Computed properties of Ag2In3Sn2 (C2/m)

The starting structure is that of In (I4/mmm), with 2/7 of the In replaced by Sn and 2/7 of the In replaced by Ag in one ordered arrangement.

How was it computed?
The geometry is from r2SCAN (our DFT code, 500 eV cutoff) under symmetry constraints. Single-point runs followed with the hybrid HSE06 (our DFT code). Values from PBEsol (our DFT code) follow a separate relaxation.

Computing times, on virtual CPUs of a shared Intel Xeon server
Method | k-points | One run
r2SCAN (our DFT code) | 12×12×2 | 1.7 min on 2 CPUs
r2SCAN (VASP) | 12×12×2 | not given
PBEsol (our DFT code) | 12×12×2 | 1.7 min on 1 CPU
r2SCAN+SOC (our DFT code) | 12×12×2 | 2.2 min on 2 CPUs
HSE06 (our DFT code) | 11×11×2 | 84 s on 6 CPUs
HSEsol+SOC (our DFT code) | 11×11×2 | 4.7 min on 16 CPUs
One run is the wall time to compute the 7-atom cell from scratch, at fixed geometry with those k-points, plus any analysis of its bands, orbitals and charges, which differs between methods.

HSE06 tends to make a metal's bands too wide and its moments too large, so a GGA is often nearer to measurement. The density of states is a broadened average over interpolated bands, and can be 20% or more from the value at the Fermi level itself.

Where are the atoms?
{"space_group": "C2/m (No. 12)", "abc_angstrom": [5.629, 3.249, 18.433], "angles": [90, 96.94, 90], "sites": [["Ag", "4i", 0.8561, 0, 0.0583], ["In", "4i", 0.2894, 0, 0.343], ["In", "2c", 0, 0, 0.5], ["Sn", "4i", 0.5728, 0, 0.1868]]}

What does the calculation predict?
Property | r2SCAN | HSE06 | PBEsol
Formation energy (eV/atom) | 0.097 | n/a | 0.030
Volume per atom (Å³) | 23.90 | n/a | 23.14
Bulk modulus (GPa) | n/a | n/a | 56
Density of states at E_F (states/eV per atom) | 0.34 | 0.41 | 0.35
Highest phonon at Γ (cm⁻¹) | n/a | n/a | 152

It has no band gap in r2SCAN. It has none in HSE06 or HSEsol+SOC either. With 16×16×3 k-points in place of 12×12×2, r2SCAN gives a density of states at E_F of 0.42 states/eV per atom.

What is known of its stability?
At 0 K, PBEsol finds no imaginary vibration at the zone centre, though the machine-learned potential PET-OMat-S finds almost no stiffness against one strain. In r2SCAN it is unstable against its elements.